Crystal record: SrPbN2 (I-42d)

SrPbN2 was derived from SrGeN2 (I-42d) by replacing Ge by Pb.

Structure relaxed by HSE06 in our DFT code. Also run on that structure: GLLB-SC (GPAW). Relaxed separately: r2SCAN (our DFT code) and the machine-learned potential PET-OMat-S+D3(BJ).

Computing times, on virtual CPUs of a shared AMD EPYC server
Method | k-points | One run
HSE06 (our DFT code) | 6×6×6 | 79 s on 4 CPUs
r2SCAN (our DFT code) | 6×6×6 | 64 s on 1 CPU
TASK (VASP) | 6×6×6 | not given
GLLB-SC (GPAW) | 6×6×6 | not given
DD-PBE0 (our DFT code) | 4×4×4 | 77 s on 1 CPU
PET-OMat-S+D3(BJ) | n/a | under 1 s on 1 CPU
One run is the wall time to compute the 8-atom cell from scratch, at fixed geometry with those k-points, plus any analysis of its bands, orbitals and charges, which differs between methods. One run of DD-PBE0 (our DFT code) leaves out the run for its permittivity.

A machine-learned potential finds that this structure, once disturbed, distorts and gains at least 18 meV per atom. Spin-orbit coupling is left out of the properties listed below, though the crystal holds Pb.

Band gap (eV): HSE06 gives 1.21, r2SCAN gives 0.60, GLLB-SC gives 1.33
Formation energy (eV/atom): HSE06 gives 0.171, r2SCAN gives −0.035, PET-OMat-S+D3(BJ) gives −0.057
Volume per atom (Å³): HSE06 gives 18.30, r2SCAN gives 18.38, PET-OMat-S+D3(BJ) gives 18.39
Harmonic-mean electron mass (m_e): r2SCAN gives 0.233, GLLB-SC gives 0.303
Harmonic-mean hole mass (m_e): r2SCAN gives 0.57, GLLB-SC gives 0.92
Highest TO phonon at Γ (cm⁻¹): HSE06 gives 588, r2SCAN gives 556, PET-OMat-S+D3(BJ) gives 522

In HSE06 the gap is direct. Local-orbital WC in the program SIESTA disagrees on the formation energy, giving −0.188 eV/atom.

At 0 K, HSE06 finds no imaginary vibration at the zone centre, though PBEsol in our DFT code finds it unstable against strain. In HSE06 it is unstable against its elements.

The crystal is tetragonal, I-42d (No. 122), with a = 6.021 Å, c = 8.079 Å. Its sites are N 8d (0.301, 1/4, 0.125); Pb 4b (0, 0, 1/2); Sr 4a (0, 0, 0). Sr has 4 N at 2.56 Å; Pb has 4 N at 2.17 Å.